Relaxed structures: Hg2PoTe

A uniaxial stress strained Hg2PoTe along [110]. Positive strain is tensile. Indices refer to the conventional cell of the ordered crystal (P4/mmm). On the cubic axes of the simpler crystal in which Po and Te aren't told apart, [110] is of the type <100>. The atoms and the rest of the lattice relaxed, so that the only stress is the imposed one.

Hg2PoTe (P4/mmm), relaxed in r2SCAN+SOC (our DFT code):
{"group": "P4/mmm", "cell": {"a": 4.388, "c": 6.177}, "sites": [["Hg", "1a", 0, 0, 0], ["Hg", "1d", 0.5, 0.5, 0.5], ["Po", "1b", 0, 0, 0.5], ["Te", "1c", 0.5, 0.5, 0]]}

Hg2PoTe (P4/mmm), relaxed in MS-B86bl (VASP):
{"group": "P4/mmm", "cell": {"a": 4.339, "c": 6.104}, "sites": [["Hg", "1a", 0, 0, 0], ["Hg", "1d", 0.5, 0.5, 0.5], ["Po", "1b", 0, 0, 0.5], ["Te", "1c", 0.5, 0.5, 0]]}

Hg2PoTe (P4/mmm), relaxed in HSE12 (our DFT code):
{"group": "P4/mmm", "cell": {"a": 4.331, "c": 6.204}, "sites": [["Hg", "1a", 0, 0, 0], ["Hg", "1d", 0.5, 0.5, 0.5], ["Po", "1b", 0, 0, 0.5], ["Te", "1c", 0.5, 0.5, 0]]}

Hg2PoTe (P4/mmm), relaxed in LDA (SIESTA):
{"group": "P4/mmm", "cell": {"a": 4.287, "c": 6.053}, "sites": [["Hg", "1a", 0, 0, 0], ["Hg", "1d", 0.5, 0.5, 0.5], ["Po", "1b", 0, 0, 0.5], ["Te", "1c", 0.5, 0.5, 0]]}

Hg2PoTe (P4/mmm), +1% uniaxial strain along [110], relaxed in r2SCAN (our DFT code):
{"group": "Cmmm", "cell": {"a": 6.164, "b": 6.244, "c": 6.139}, "sites": [["Hg", "2a", 0, 0, 0], ["Hg", "2c", 0, 0.5, 0.5], ["Po", "2d", 0, 0, 0.5], ["Te", "2b", 0, 0.5, 0]]}

Hg2PoTe (P4/mmm), +1% uniaxial strain along [110], relaxed in PBEsol (our DFT code):
{"group": "Cmmm", "cell": {"a": 6.082, "b": 6.156, "c": 6.056}, "sites": [["Hg", "2a", 0, 0, 0], ["Hg", "2c", 0, 0.5, 0.5], ["Po", "2d", 0, 0, 0.5], ["Te", "2b", 0, 0.5, 0]]}

Hg2PoTe (P4/mmm), +1% uniaxial strain along [110], relaxed in r2SCAN+SOC (our DFT code):
{"group": "Cmmm", "cell": {"a": 6.189, "b": 6.268, "c": 6.162}, "sites": [["Hg", "2a", 0, 0, 0], ["Hg", "2c", 0, 0.5, 0.5], ["Po", "2d", 0, 0, 0.5], ["Te", "2b", 0, 0.5, 0]]}

Hg2PoTe (P4/mmm), +1% uniaxial strain along [110], relaxed in MS-B86bl (VASP):
{"group": "Cmmm", "cell": {"a": 6.123, "b": 6.2, "c": 6.095}, "sites": [["Hg", "2a", 0, 0, 0], ["Hg", "2c", 0, 0.5, 0.5], ["Po", "2d", 0, 0, 0.5], ["Te", "2b", 0, 0.5, 0]]}

Hg2PoTe (P4/mmm), +1% uniaxial strain along [110], relaxed in HSE06 (our DFT code):
{"group": "Cmmm", "cell": {"a": 6.119, "b": 6.19, "c": 6.196}, "sites": [["Hg", "2a", 0, 0, 0], ["Hg", "2c", 0, 0.5, 0.5], ["Po", "2d", 0, 0, 0.5], ["Te", "2b", 0, 0.5, 0]]}

Hg2PoTe (P4/mmm), +1% uniaxial strain along [110], relaxed in HSE12 (our DFT code):
{"group": "Cmmm", "cell": {"a": 6.116, "b": 6.189, "c": 6.18}, "sites": [["Hg", "2a", 0, 0, 0], ["Hg", "2c", 0, 0.5, 0.5], ["Po", "2d", 0, 0, 0.5], ["Te", "2b", 0, 0.5, 0]]}

Hg2PoTe (P4/mmm), +1% uniaxial strain along [110], relaxed in LDA (SIESTA):
{"group": "Cmmm", "cell": {"a": 6.051, "b": 6.124, "c": 6.043}, "sites": [["Hg", "2a", 0, 0, 0], ["Hg", "2c", 0, 0.5, 0.5], ["Po", "2d", 0, 0, 0.5], ["Te", "2b", 0, 0.5, 0]]}

Hg2PoTe (P4/mmm), +2% uniaxial strain along [110], relaxed in r2SCAN (our DFT code):
{"group": "Cmmm", "cell": {"a": 6.146, "b": 6.306, "c": 6.127}, "sites": [["Hg", "2a", 0, 0, 0], ["Hg", "2c", 0, 0.5, 0.5], ["Po", "2d", 0, 0, 0.5], ["Te", "2b", 0, 0.5, 0]]}

Hg2PoTe (P4/mmm), +2% uniaxial strain along [110], relaxed in PBEsol (our DFT code):
{"group": "Cmmm", "cell": {"a": 6.067, "b": 6.217, "c": 6.046}, "sites": [["Hg", "2a", 0, 0, 0], ["Hg", "2c", 0, 0.5, 0.5], ["Po", "2d", 0, 0, 0.5], ["Te", "2b", 0, 0.5, 0]]}

Hg2PoTe (P4/mmm), +2% uniaxial strain along [110], relaxed in r2SCAN+SOC (our DFT code):
{"group": "Cmmm", "cell": {"a": 6.173, "b": 6.33, "c": 6.148}, "sites": [["Hg", "2a", 0, 0, 0], ["Hg", "2c", 0, 0.5, 0.5], ["Po", "2d", 0, 0, 0.5], ["Te", "2b", 0, 0.5, 0]]}

Hg2PoTe (P4/mmm), +2% uniaxial strain along [110], relaxed in MS-B86bl (VASP):
{"group": "Cmmm", "cell": {"a": 6.107, "b": 6.261, "c": 6.085}, "sites": [["Hg", "2a", 0, 0, 0], ["Hg", "2c", 0, 0.5, 0.5], ["Po", "2d", 0, 0, 0.5], ["Te", "2b", 0, 0.5, 0]]}

Hg2PoTe (P4/mmm), +2% uniaxial strain along [110], relaxed in HSE06 (our DFT code):
{"group": "Cmmm", "cell": {"a": 6.11, "b": 6.252, "c": 6.178}, "sites": [["Hg", "2a", 0, 0, 0], ["Hg", "2c", 0, 0.5, 0.5], ["Po", "2d", 0, 0, 0.5], ["Te", "2b", 0, 0.5, 0]]}

Hg2PoTe (P4/mmm), +2% uniaxial strain along [110], relaxed in HSE12 (our DFT code):
{"group": "Cmmm", "cell": {"a": 6.107, "b": 6.25, "c": 6.163}, "sites": [["Hg", "2a", 0, 0, 0], ["Hg", "2c", 0, 0.5, 0.5], ["Po", "2d", 0, 0, 0.5], ["Te", "2b", 0, 0.5, 0]]}

Hg2PoTe (P4/mmm), +2% uniaxial strain along [110], relaxed in LDA (SIESTA):
{"group": "Cmmm", "cell": {"a": 6.04, "b": 6.184, "c": 6.033}, "sites": [["Hg", "2a", 0, 0, 0], ["Hg", "2c", 0, 0.5, 0.5], ["Po", "2d", 0, 0, 0.5], ["Te", "2b", 0, 0.5, 0]]}

Hg2PoTe (P4/mmm), +3% uniaxial strain along [110], relaxed in r2SCAN (our DFT code):
{"group": "Cmmm", "cell": {"a": 6.128, "b": 6.367, "c": 6.114}, "sites": [["Hg", "2a", 0, 0, 0], ["Hg", "2c", 0, 0.5, 0.5], ["Po", "2d", 0, 0, 0.5], ["Te", "2b", 0, 0.5, 0]]}

Hg2PoTe (P4/mmm), +3% uniaxial strain along [110], relaxed in PBEsol (our DFT code):
{"group": "Cmmm", "cell": {"a": 6.052, "b": 6.278, "c": 6.036}, "sites": [["Hg", "2a", 0, 0, 0], ["Hg", "2c", 0, 0.5, 0.5], ["Po", "2d", 0, 0, 0.5], ["Te", "2b", 0, 0.5, 0]]}

Hg2PoTe (P4/mmm), +3% uniaxial strain along [110], relaxed in r2SCAN+SOC (our DFT code):
{"group": "Cmmm", "cell": {"a": 6.157, "b": 6.392, "c": 6.134}, "sites": [["Hg", "2a", 0, 0, 0], ["Hg", "2c", 0, 0.5, 0.5], ["Po", "2d", 0, 0, 0.5], ["Te", "2b", 0, 0.5, 0]]}

Hg2PoTe (P4/mmm), +3% uniaxial strain along [110], relaxed in MS-B86bl (VASP):
{"group": "Cmmm", "cell": {"a": 6.09, "b": 6.323, "c": 6.074}, "sites": [["Hg", "2a", 0, 0, 0], ["Hg", "2c", 0, 0.5, 0.5], ["Po", "2d", 0, 0, 0.5], ["Te", "2b", 0, 0.5, 0]]}

Hg2PoTe (P4/mmm), +3% uniaxial strain along [110], relaxed in HSE06 (our DFT code):
{"group": "Cmmm", "cell": {"a": 6.102, "b": 6.313, "c": 6.16}, "sites": [["Hg", "2a", 0, 0, 0], ["Hg", "2c", 0, 0.5, 0.5], ["Po", "2d", 0, 0, 0.5], ["Te", "2b", 0, 0.5, 0]]}

Hg2PoTe (P4/mmm), +3% uniaxial strain along [110], relaxed in HSE12 (our DFT code):
{"group": "Cmmm", "cell": {"a": 6.097, "b": 6.311, "c": 6.149}, "sites": [["Hg", "2a", 0, 0, 0], ["Hg", "2c", 0, 0.5, 0.5], ["Po", "2d", 0, 0, 0.5], ["Te", "2b", 0, 0.5, 0]]}

Hg2PoTe (P4/mmm), +3% uniaxial strain along [110], relaxed in LDA (SIESTA):
{"group": "Cmmm", "cell": {"a": 6.028, "b": 6.245, "c": 6.019}, "sites": [["Hg", "2a", 0, 0, 0], ["Hg", "2c", 0, 0.5, 0.5], ["Po", "2d", 0, 0, 0.5], ["Te", "2b", 0, 0.5, 0]]}

Hg2PoTe (P4/mmm), +3% uniaxial strain along [110], other dimensions held, relaxed in r2SCAN (our DFT code):
{"group": "Cmmm", "cell": {"a": 6.182, "b": 6.367, "c": 6.152}, "sites": [["Hg", "2a", 0, 0, 0], ["Hg", "2c", 0, 0.5, 0.5], ["Po", "2d", 0, 0, 0.5], ["Te", "2b", 0, 0.5, 0]]}

Hg2PoTe (P4/mmm), +3% uniaxial strain along [110], other dimensions held, relaxed in PBEsol (our DFT code):
{"group": "Cmmm", "cell": {"a": 6.096, "b": 6.278, "c": 6.067}, "sites": [["Hg", "2a", 0, 0, 0], ["Hg", "2c", 0, 0.5, 0.5], ["Po", "2d", 0, 0, 0.5], ["Te", "2b", 0, 0.5, 0]]}

Hg2PoTe (P4/mmm), +3% uniaxial strain along [110], other dimensions held, relaxed in r2SCAN+SOC (our DFT code):
{"group": "Cmmm", "cell": {"a": 6.206, "b": 6.392, "c": 6.176}, "sites": [["Hg", "2a", 0, 0, 0], ["Hg", "2c", 0, 0.5, 0.5], ["Po", "2d", 0, 0, 0.5], ["Te", "2b", 0, 0.5, 0]]}

Hg2PoTe (P4/mmm), +3% uniaxial strain along [110], other dimensions held, relaxed in MS-B86bl (VASP):
{"group": "Cmmm", "cell": {"a": 6.139, "b": 6.323, "c": 6.105}, "sites": [["Hg", "2a", 0, 0, 0], ["Hg", "2c", 0, 0.5, 0.5], ["Po", "2d", 0, 0, 0.5], ["Te", "2b", 0, 0.5, 0]]}

Hg2PoTe (P4/mmm), +3% uniaxial strain along [110], other dimensions held, relaxed in HSE06 (our DFT code):
{"group": "Cmmm", "cell": {"a": 6.129, "b": 6.313, "c": 6.214}, "sites": [["Hg", "2a", 0, 0, 0], ["Hg", "2c", 0, 0.5, 0.5], ["Po", "2d", 0, 0, 0.5], ["Te", "2b", 0, 0.5, 0]]}

Hg2PoTe (P4/mmm), +3% uniaxial strain along [110], other dimensions held, relaxed in HSE12 (our DFT code):
{"group": "Cmmm", "cell": {"a": 6.127, "b": 6.311, "c": 6.197}, "sites": [["Hg", "2a", 0, 0, 0], ["Hg", "2c", 0, 0.5, 0.5], ["Po", "2d", 0, 0, 0.5], ["Te", "2b", 0, 0.5, 0]]}

Hg2PoTe (P4/mmm), +3% uniaxial strain along [110], other dimensions held, relaxed in LDA (SIESTA):
{"group": "Cmmm", "cell": {"a": 6.063, "b": 6.245, "c": 6.053}, "sites": [["Hg", "2a", 0, 0, 0], ["Hg", "2c", 0, 0.5, 0.5], ["Po", "2d", 0, 0, 0.5], ["Te", "2b", 0, 0.5, 0]]}
